Relaxed structures: MnZnS2

One point defect at a time was put into MnZnS2: Zn-on-Mn antisite; Zn vacancy; Zn interstitial. The perfect cell has 32 atoms. Its lattice was held, and the atoms relaxed.

A neutral Zn-on-Mn antisite in MnZnS2 (Cm), 32-atom cell, spin-polarized, relaxed in PBE:
32
Lattice="0 -4.4204 -6.4066 -7.7608 6.6257 0.0034 7.7608 6.6257 0.0034" pbc="T T T"
Zn -1.94 -1.103 -6.386
Zn 1.939 -1.101 -6.398
Zn -3.876 2.212 -6.372
Zn -0.004 2.212 -6.372
Zn -1.94 5.524 -6.4
Zn 1.941 5.525 -6.394
S 3.879 2.198 -4.055
S 0.001 8.824 -4.052
S -1.94 -1.099 -4.027
S 1.935 -1.087 -4.03
S -3.866 2.21 -4.004
S -0.015 2.21 -4.004
S -1.94 5.533 -4.03
S 1.945 5.538 -4.027
Zn -1.94 1.1 -3.198
Mn 1.934 1.103 -3.197
Mn -3.884 4.43 -3.178
Mn 0.003 4.43 -3.178
Mn 3.866 4.377 -3.199
Mn -1.94 7.718 -3.189
Mn 1.946 7.728 -3.194
Mn 0.014 11.003 -3.196
S -1.94 1.104 -0.822
S -3.879 4.417 -0.771
S -0.001 4.417 -0.771
S 3.879 4.405 -0.788
S -5.811 7.725 -0.778
S -1.94 7.723 -0.775
S 1.931 7.725 -0.778
S 0.001 11.031 -0.785
Zn -0.002 0.007 -0.024
Zn 3.882 6.633 -0.021

A neutral Zn vacancy in MnZnS2 (Cm), 32-atom cell, spin-polarized, relaxed in PBE:
31
Lattice="0 -4.4204 -6.4066 -7.7608 6.6257 0.0034 7.7608 6.6257 0.0034" pbc="T T T"
S -1.939 -1.085 -4.043
S 1.939 -1.085 -4.043
S -3.889 2.205 -4.019
S 3.889 2.205 -4.019
S -1.915 5.531 -4
S 1.915 5.531 -4
S 0 8.82 -4.021
S 0 2.232 -3.911
Mn -1.921 1.133 -3.184
Mn 1.921 1.133 -3.184
Mn -3.873 4.434 -3.18
Mn 3.873 4.434 -3.18
Mn 0 11.046 -3.186
Mn 0 4.372 -3.138
Mn -1.948 7.751 -3.129
Mn 1.948 7.751 -3.129
S -3.873 4.408 -0.778
S 0 4.43 -0.842
S 3.873 4.408 -0.778
S -5.823 7.698 -0.783
S -1.944 7.716 -0.814
S 1.944 7.716 -0.814
S 5.823 7.698 -0.783
S 0 11.012 -0.779
Zn -1.881 3.328 -0.052
Zn 1.881 3.328 -0.052
Zn -3.832 6.651 -0.037
Zn 3.832 6.651 -0.037
Zn -1.954 9.878 -0.019
Zn 1.954 9.878 -0.019
Zn 0 13.23 -0.007

A neutral Zn interstitial in MnZnS2 (Cm), 32-atom cell, spin-polarized, relaxed in PBE:
33
Lattice="0 -4.4204 -6.4066 -7.7608 6.6257 0.0034 7.7608 6.6257 0.0034" pbc="T T T"
Zn -3.887 2.144 -6.39
Zn 0.006 2.144 -6.39
Zn 1.903 -1.191 -6.292
Zn 1.978 5.435 -6.288
Zn -1.94 5.454 -6.312
Mn 5.821 3.485 -4.833
S -3.911 2.132 -4.04
S 0.031 2.132 -4.04
S 3.935 2.159 -3.976
S -1.94 5.422 -3.957
S -0.055 8.785 -3.973
S -5.838 5.468 -3.935
S 1.957 5.468 -3.935
S 5.821 5.49 -3.776
Mn 1.933 1.053 -3.16
Mn -1.94 1.16 -3.183
Mn -3.915 4.283 -3.15
Mn 0.034 4.283 -3.15
Mn 1.947 7.679 -3.157
Mn 3.883 4.335 -3.068
Zn -1.94 7.576 -3.094
Mn -0.003 10.961 -3.065
S 5.821 7.573 -0.856
S -5.82 7.668 -0.752
S -1.94 7.662 -0.758
S 1.94 7.668 -0.752
S -3.885 4.338 -0.74
S 0.004 4.338 -0.74
S 3.857 4.304 -0.678
S 0.023 10.93 -0.674
Zn -1.94 3.264 -0.01
Zn 3.845 6.541 -0.022
Zn 0.035 13.166 -0.019
